Relaxed structures: MgZn2O3

In MgZn2O3, every Zn atom was replaced by Sn or Hg. Each began in the structure of MgZn2O3, and the atoms and the lattice relaxed within its symmetry.

MgZn2O3 (Pmm2), relaxed in r2SCAN:
{"group": "Pmm2", "cell": {"a": 3.232, "b": 9.68, "c": 4.526}, "sites": [["Mg", "2g", 0, 0.3329, 0.0024], ["O", "1b", 0, 0.5, 0.755], ["O", "1c", 0.5, 0, 0.248], ["O", "2g", 0, 0.1678, 0.7502], ["O", "2h", 0.5, 0.3336, 0.2479], ["Zn", "1a", 0, 0, 0.9957], ["Zn", "1d", 0.5, 0.5, 0.5024], ["Zn", "2h", 0.5, 0.1667, 0.499]]}

MgZn2O3 (Pmm2), relaxed in PBEsol:
{"group": "Pmm2", "cell": {"a": 3.236, "b": 9.688, "c": 4.517}, "sites": [["Mg", "2g", 0, 0.3326, 0.0026], ["O", "1b", 0, 0.5, 0.7543], ["O", "1c", 0.5, 0, 0.2473], ["O", "2g", 0, 0.1671, 0.7492], ["O", "2h", 0.5, 0.3335, 0.2494], ["Zn", "1a", 0, 0, 0.9956], ["Zn", "1d", 0.5, 0.5, 0.5027], ["Zn", "2h", 0.5, 0.1664, 0.4989]]}

MgSn2O3 (Pmm2), unstable to distortion according to a learned potential, relaxed in r2SCAN:
{"group": "Pmm2", "cell": {"a": 3.254, "b": 13.974, "c": 4.988}, "sites": [["Mg", "2g", 0, 0.3686, 0.0573], ["O", "1b", 0, 0.5, 0.8827], ["O", "1c", 0.5, 0, 0.0589], ["O", "2g", 0, 0.2917, 0.7348], ["O", "2h", 0.5, 0.3512, 0.269], ["Sn", "1a", 0, 0, 0.8147], ["Sn", "1d", 0.5, 0.5, 0.5705], ["Sn", "2h", 0.5, 0.2303, 0.5255]]}

MgSn2O3 (Pmm2), unstable to distortion according to a learned potential, relaxed in PBEsol:
{"group": "Pmm2", "cell": {"a": 3.255, "b": 13.065, "c": 4.953}, "sites": [["Mg", "2g", 0, 0.3607, 0.05], ["O", "1b", 0, 0.5, 0.8708], ["O", "1c", 0.5, 0, 0.0896], ["O", "2g", 0, 0.2704, 0.7394], ["O", "2h", 0.5, 0.3445, 0.2702], ["Sn", "1a", 0, 0, 0.8386], ["Sn", "1d", 0.5, 0.5, 0.5492], ["Sn", "2h", 0.5, 0.2096, 0.5163]]}

MgHg2O3 (Pmm2), relaxed in PBEsol:
{"group": "Pmm2", "cell": {"a": 3.438, "b": 10.8, "c": 4.916}, "sites": [["Hg", "1a", 0, 0, 0.9198], ["Hg", "1d", 0.5, 0.5, 0.5201], ["Hg", "2h", 0.5, 0.1736, 0.4719], ["Mg", "2g", 0, 0.3413, 0.0153], ["O", "1b", 0, 0.5, 0.8139], ["O", "1c", 0.5, 0, 0.2543], ["O", "2g", 0, 0.1892, 0.7905], ["O", "2h", 0.5, 0.3431, 0.2181]]}

MgSn2O3 (Pmm2), held on the lattice of MgZn2O3, relaxed in r2SCAN:
{"group": "Pmm2", "cell": {"a": 3.232, "b": 9.681, "c": 4.525}, "sites": [["Mg", "2g", 0, 0.3318, 0.0914], ["O", "1b", 0, 0.5, 0.8831], ["O", "1c", 0.5, 0, 0.0603], ["O", "2g", 0, 0.2252, 0.759], ["O", "2h", 0.5, 0.3676, 0.2898], ["Sn", "1a", 0, 0, 0.8065], ["Sn", "1d", 0.5, 0.5, 0.622], ["Sn", "2h", 0.5, 0.1564, 0.4239]]}

MgSn2O3 (Pmm2), held on the lattice of MgZn2O3, relaxed in PBEsol:
{"group": "Pmm2", "cell": {"a": 3.236, "b": 9.688, "c": 4.517}, "sites": [["Mg", "2g", 0, 0.3311, 0.0905], ["O", "1b", 0, 0.5, 0.885], ["O", "1c", 0.5, 0, 0.0665], ["O", "2g", 0, 0.2279, 0.7513], ["O", "2h", 0.5, 0.3671, 0.2875], ["Sn", "1a", 0, 0, 0.8094], ["Sn", "1d", 0.5, 0.5, 0.6222], ["Sn", "2h", 0.5, 0.1571, 0.4291]]}
